Orthorhombic Co2Ag3Ru3 from first principles

This crystal was derived from Co2Ag3Cu3 (Amm2; itself made from Cu by substitution) by replacing Cu by Ru.

How was it computed?
Our DFT code relaxed the cell in PBEsol, with our DFT code's soft PAW datasets, plane waves to 420 eV, Gaussian smearing of 0.1 eV. That geometry also served for the hybrid HSE06 (our DFT code). A copy was also relaxed with the machine-learned potential MACE-MPA-0.

Computing times, on virtual CPUs of a shared AMD EPYC server
Method | k-points | One run
PBEsol (our DFT code) | 14×7×7 | 3.6 min on 1 CPU
r2SCAN (VASP) | 14×7×7 | not given
SCAN+rVV10 (VASP) | 14×7×7 | not given
HSE06 (our DFT code) | 11×6×6 | 2.6 min on 16 CPUs
HSE03 (our DFT code) | 11×6×6 | 1.9 min on 16 CPUs
MACE-MPA-0 | n/a | under 1 s on 1 CPU
PBEsol+DMFT (w2dynamics) | 14×6×6 | not given
One run is the wall time to compute the 8-atom cell from scratch, at fixed geometry with those k-points, plus any analysis of its bands, orbitals and charges, which differs between methods. DMFT's k-points and times are for primitive cells, which can have fewer atoms, and one run covers its bands and all the iterations of its loop.

The cell's proportions changed by 24% as it relaxed. HSE06 tends to make a metal's bands too wide and its moments too large, so a GGA is often nearer to measurement. The density of states is a broadened average over interpolated bands, and can be 20% or more from the value at the Fermi level itself. Bulk Co2Ag3Ru3 was computed with parallel spins. At its relaxed geometry under PBEsol, the lower of two antiparallel starts ends within 15 meV per magnetic atom, so the true order is left open.

Where are the atoms?
{"space_group": "Amm2 (No. 38)", "abc_angstrom": [2.644, 10.863, 7.682], "angles": [90, 90, 90], "sites": [["Co", "4e", 0.5, 0.1384, 0.4884], ["Ru", "4d", 0, 0.2416, 0.2549], ["Ru", "2a", 0, 0, 0.294], ["Ag", "4e", 0.5, 0.1215, 0.0005], ["Ag", "2a", 0, 0, 0.7182]]}

What does the calculation predict?
Formation energy (eV/atom): PBEsol gives 0.456, MACE-MPA-0 gives 0.453
Spin moment per atom (μB): PBEsol gives 0.31, HSE06 gives 1.16
Volume per atom (Å³): PBEsol gives 13.79, MACE-MPA-0 gives 14.52
Bulk modulus (GPa): MACE-MPA-0 gives 152
Density of states at E_F (states/eV per atom): PBEsol gives 1.17, HSE06 gives 0.42

It has no band gap in PBEsol, and the states at the Fermi level are mainly Ru d and Co d. It has none in HSE06 or HSE03 either. Dynamical mean-field theory (PBEsol+DMFT in w2dynamics; U = 7.3 eV and J = 0.88 eV on Co d; U = 4.7 eV and J = 0.62 eV on Ru d) describes the paramagnet at 600 K. Such results depend on U and J. The paramagnet is a Fermi liquid. It has a mass enhancement of 1.7 and no large unscreened d moment.

What is known of its stability?
At 0 K, MACE-MPA-0 finds no imaginary vibration in a supercell of 32 atoms. In PBEsol it is unstable against its elements.